Relaxed structures: VPtTe4

A uniaxial stress strained VPtTe4 along [001]. Positive strain is tensile. Indices refer to the conventional cell of the ordered crystal (P2/m). On the hexagonal axes of the simpler crystal in which V and Pt aren't told apart, [001] is of the type <10-10>. The atoms and the rest of the lattice relaxed, so that the only stress is the imposed one.

VPtTe4 (P2/m), -1.5% uniaxial strain along [001], spin-polarized, relaxed in PBE+D3(BJ) (VASP):
{"group": "P2/m", "cell": {"a": 5.677, "b": 3.862, "c": 6.745, "beta": 90.11}, "sites": [["Pt", "1f", 0, 0.5, 0.5], ["Te", "2m", 0.2598, 0, 0.3327], ["Te", "2n", 0.2734, 0.5, 0.8351], ["V", "1a", 0, 0, 0]]}

VPtTe4 (P2/m), -0.75% uniaxial strain along [001], spin-polarized, relaxed in PBE+D3(BJ) (VASP):
{"group": "P2/m", "cell": {"a": 5.662, "b": 3.848, "c": 6.797, "beta": 90.5}, "sites": [["Pt", "1f", 0, 0.5, 0.5], ["Te", "2m", 0.2595, 0, 0.3327], ["Te", "2n", 0.2732, 0.5, 0.835], ["V", "1a", 0, 0, 0]]}

VPtTe4 (P2/m), +0.75% uniaxial strain along [001], spin-polarized, relaxed in PBE+D3(BJ) (VASP):
{"group": "P2/m", "cell": {"a": 5.633, "b": 3.821, "c": 6.899, "beta": 91.23}, "sites": [["Pt", "1f", 0, 0.5, 0.5], ["Te", "2m", 0.2589, 0, 0.3328], ["Te", "2n", 0.2727, 0.5, 0.8346], ["V", "1a", 0, 0, 0]]}

VPtTe4 (P2/m), +1.5% uniaxial strain along [001], spin-polarized, relaxed in PBE+D3(BJ) (VASP):
{"group": "P2/m", "cell": {"a": 5.619, "b": 3.807, "c": 6.951, "beta": 91.58}, "sites": [["Pt", "1f", 0, 0.5, 0.5], ["Te", "2m", 0.2586, 0, 0.3328], ["Te", "2n", 0.2725, 0.5, 0.8343], ["V", "1a", 0, 0, 0]]}

VPtTe4 (P2/m), +1.5% uniaxial strain along [001], other dimensions held, spin-polarized, relaxed in PBE+D3(BJ) (VASP):
{"group": "P2/m", "cell": {"a": 5.646, "b": 3.835, "c": 6.951, "beta": 90.88}, "sites": [["Pt", "1f", 0, 0.5, 0.5], ["Te", "2m", 0.2571, 0, 0.3319], ["Te", "2n", 0.2704, 0.5, 0.8324], ["V", "1a", 0, 0, 0]]}
